Relaxed structures: TaRu

Biaxial strain was applied to TaRu in the (100) plane. Positive strain is tensile. The atoms and the rest of the lattice relaxed, so that the only stress is the imposed one.

TaRu (P4/mmm), unstable to distortion according to a learned potential, relaxed in TPSS (VASP):
{"group": "P4/mmm", "cell": {"a": 3.046, "c": 3.399}, "sites": [["Ru", "1d", 0.5, 0.5, 0.5], ["Ta", "1a", 0, 0, 0]]}

TaRu (P4/mmm), unstable to distortion according to a learned potential, relaxed in TM (VASP):
{"group": "P4/mmm", "cell": {"a": 3.042, "c": 3.388}, "sites": [["Ru", "1d", 0.5, 0.5, 0.5], ["Ta", "1a", 0, 0, 0]]}

TaRu (P4/mmm), -1% biaxial strain in the (100) plane, relaxed in r2SCAN (VASP):
{"group": "Pmmm", "cell": {"a": 3.018, "b": 3.08, "c": 3.363}, "sites": [["Ru", "1h", 0.5, 0.5, 0.5], ["Ta", "1a", 0, 0, 0]]}

TaRu (P4/mmm), -1% biaxial strain in the (100) plane, relaxed in PBEsol (GPAW):
{"group": "Pmmm", "cell": {"a": 2.992, "b": 3.058, "c": 3.361}, "sites": [["Ru", "1h", 0.5, 0.5, 0.5], ["Ta", "1a", 0, 0, 0]]}

TaRu (P4/mmm), -1% biaxial strain in the (100) plane, relaxed in LDA (VASP):
{"group": "Pmmm", "cell": {"a": 2.974, "b": 3.041, "c": 3.344}, "sites": [["Ru", "1h", 0.5, 0.5, 0.5], ["Ta", "1a", 0, 0, 0]]}

TaRu (P4/mmm), -1% biaxial strain in the (100) plane, relaxed in TPSS (VASP):
{"group": "Pmmm", "cell": {"a": 3.015, "b": 3.08, "c": 3.365}, "sites": [["Ru", "1h", 0.5, 0.5, 0.5], ["Ta", "1a", 0, 0, 0]]}

TaRu (P4/mmm), -1% biaxial strain in the (100) plane, relaxed in TM (VASP):
{"group": "Pmmm", "cell": {"a": 3.012, "b": 3.075, "c": 3.354}, "sites": [["Ru", "1h", 0.5, 0.5, 0.5], ["Ta", "1a", 0, 0, 0]]}

TaRu (P4/mmm), -0.5% biaxial strain in the (100) plane, relaxed in r2SCAN (VASP):
{"group": "Pmmm", "cell": {"a": 3.033, "b": 3.064, "c": 3.38}, "sites": [["Ru", "1h", 0.5, 0.5, 0.5], ["Ta", "1a", 0, 0, 0]]}

TaRu (P4/mmm), -0.5% biaxial strain in the (100) plane, relaxed in PBEsol (GPAW):
{"group": "Pmmm", "cell": {"a": 3.007, "b": 3.04, "c": 3.378}, "sites": [["Ru", "1h", 0.5, 0.5, 0.5], ["Ta", "1a", 0, 0, 0]]}

TaRu (P4/mmm), -0.5% biaxial strain in the (100) plane, relaxed in LDA (VASP):
{"group": "Pmmm", "cell": {"a": 2.989, "b": 3.022, "c": 3.361}, "sites": [["Ru", "1h", 0.5, 0.5, 0.5], ["Ta", "1a", 0, 0, 0]]}

TaRu (P4/mmm), -0.5% biaxial strain in the (100) plane, relaxed in TPSS (VASP):
{"group": "Pmmm", "cell": {"a": 3.031, "b": 3.063, "c": 3.382}, "sites": [["Ru", "1h", 0.5, 0.5, 0.5], ["Ta", "1a", 0, 0, 0]]}

TaRu (P4/mmm), -0.5% biaxial strain in the (100) plane, relaxed in TM (VASP):
{"group": "Pmmm", "cell": {"a": 3.027, "b": 3.058, "c": 3.371}, "sites": [["Ru", "1h", 0.5, 0.5, 0.5], ["Ta", "1a", 0, 0, 0]]}

TaRu (P4/mmm), +0.5% biaxial strain in the (100) plane, relaxed in r2SCAN (VASP):
{"group": "Pmmm", "cell": {"a": 3.034, "b": 3.064, "c": 3.414}, "sites": [["Ru", "1h", 0.5, 0.5, 0.5], ["Ta", "1a", 0, 0, 0]]}

TaRu (P4/mmm), +0.5% biaxial strain in the (100) plane, relaxed in PBEsol (GPAW):
{"group": "Pmmm", "cell": {"a": 3.006, "b": 3.037, "c": 3.412}, "sites": [["Ru", "1h", 0.5, 0.5, 0.5], ["Ta", "1a", 0, 0, 0]]}

TaRu (P4/mmm), +0.5% biaxial strain in the (100) plane, relaxed in LDA (VASP):
{"group": "Pmmm", "cell": {"a": 2.988, "b": 3.019, "c": 3.395}, "sites": [["Ru", "1h", 0.5, 0.5, 0.5], ["Ta", "1a", 0, 0, 0]]}

TaRu (P4/mmm), +0.5% biaxial strain in the (100) plane, relaxed in TPSS (VASP):
{"group": "Pmmm", "cell": {"a": 3.03, "b": 3.061, "c": 3.416}, "sites": [["Ru", "1h", 0.5, 0.5, 0.5], ["Ta", "1a", 0, 0, 0]]}

TaRu (P4/mmm), +0.5% biaxial strain in the (100) plane, relaxed in TM (VASP):
{"group": "Pmmm", "cell": {"a": 3.028, "b": 3.058, "c": 3.405}, "sites": [["Ru", "1h", 0.5, 0.5, 0.5], ["Ta", "1a", 0, 0, 0]]}

TaRu (P4/mmm), +1% biaxial strain in the (100) plane, relaxed in r2SCAN (VASP):
{"group": "Pmmm", "cell": {"a": 3.02, "b": 3.079, "c": 3.431}, "sites": [["Ru", "1h", 0.5, 0.5, 0.5], ["Ta", "1a", 0, 0, 0]]}

TaRu (P4/mmm), +1% biaxial strain in the (100) plane, relaxed in PBEsol (GPAW):
{"group": "Pmmm", "cell": {"a": 2.992, "b": 3.053, "c": 3.429}, "sites": [["Ru", "1h", 0.5, 0.5, 0.5], ["Ta", "1a", 0, 0, 0]]}

TaRu (P4/mmm), +1% biaxial strain in the (100) plane, relaxed in LDA (VASP):
{"group": "Pmmm", "cell": {"a": 2.973, "b": 3.034, "c": 3.412}, "sites": [["Ru", "1h", 0.5, 0.5, 0.5], ["Ta", "1a", 0, 0, 0]]}

TaRu (P4/mmm), +1% biaxial strain in the (100) plane, relaxed in TPSS (VASP):
{"group": "Pmmm", "cell": {"a": 3.015, "b": 3.076, "c": 3.433}, "sites": [["Ru", "1h", 0.5, 0.5, 0.5], ["Ta", "1a", 0, 0, 0]]}

TaRu (P4/mmm), +1% biaxial strain in the (100) plane, relaxed in TM (VASP):
{"group": "Pmmm", "cell": {"a": 3.013, "b": 3.073, "c": 3.422}, "sites": [["Ru", "1h", 0.5, 0.5, 0.5], ["Ta", "1a", 0, 0, 0]]}

TaRu (P4/mmm), +1% biaxial strain in the (100) plane, other dimensions held, relaxed in r2SCAN (VASP):
{"group": "Pmmm", "cell": {"a": 3.049, "b": 3.079, "c": 3.431}, "sites": [["Ru", "1h", 0.5, 0.5, 0.5], ["Ta", "1a", 0, 0, 0]]}

TaRu (P4/mmm), +1% biaxial strain in the (100) plane, other dimensions held, relaxed in PBEsol (GPAW):
{"group": "Pmmm", "cell": {"a": 3.022, "b": 3.053, "c": 3.429}, "sites": [["Ru", "1h", 0.5, 0.5, 0.5], ["Ta", "1a", 0, 0, 0]]}

TaRu (P4/mmm), +1% biaxial strain in the (100) plane, other dimensions held, relaxed in LDA (VASP):
{"group": "Pmmm", "cell": {"a": 3.004, "b": 3.034, "c": 3.412}, "sites": [["Ru", "1h", 0.5, 0.5, 0.5], ["Ta", "1a", 0, 0, 0]]}

TaRu (P4/mmm), +1% biaxial strain in the (100) plane, other dimensions held, relaxed in TPSS (VASP):
{"group": "Pmmm", "cell": {"a": 3.046, "b": 3.076, "c": 3.433}, "sites": [["Ru", "1h", 0.5, 0.5, 0.5], ["Ta", "1a", 0, 0, 0]]}

TaRu (P4/mmm), +1% biaxial strain in the (100) plane, other dimensions held, relaxed in TM (VASP):
{"group": "Pmmm", "cell": {"a": 3.043, "b": 3.073, "c": 3.422}, "sites": [["Ru", "1h", 0.5, 0.5, 0.5], ["Ta", "1a", 0, 0, 0]]}
